Relaxed structures: In2SeS

Biaxial strain was applied to In2SeS in the (0001) plane. Positive strain is tensile. Indices refer to the conventional cell of the ordered crystal (R3m). The atoms and the rest of the lattice relaxed, so that the only stress is the imposed one.

In2SeS (R3m), +2.25% biaxial strain in the (0001) plane, relaxed in PBE+D3(BJ) (VASP):
{"group": "R3m", "cell": {"a": 4.049, "c": 24.048}, "sites": [["In", "3a", 0, 0, 0.0041], ["In", "3a", 0, 0, 0.8876], ["S", "3a", 0, 0, 0.3825], ["Se", "3a", 0, 0, 0.1681]]}

In2SeS (R3m), +2.25% biaxial strain in the (0001) plane, other dimensions held, relaxed in PBE+D3(BJ) (VASP):
{"group": "R3m", "cell": {"a": 4.049, "c": 24.534}, "sites": [["In", "3a", 0, 0, 0.0031], ["In", "3a", 0, 0, 0.8885], ["S", "3a", 0, 0, 0.3809], ["Se", "3a", 0, 0, 0.1698]]}
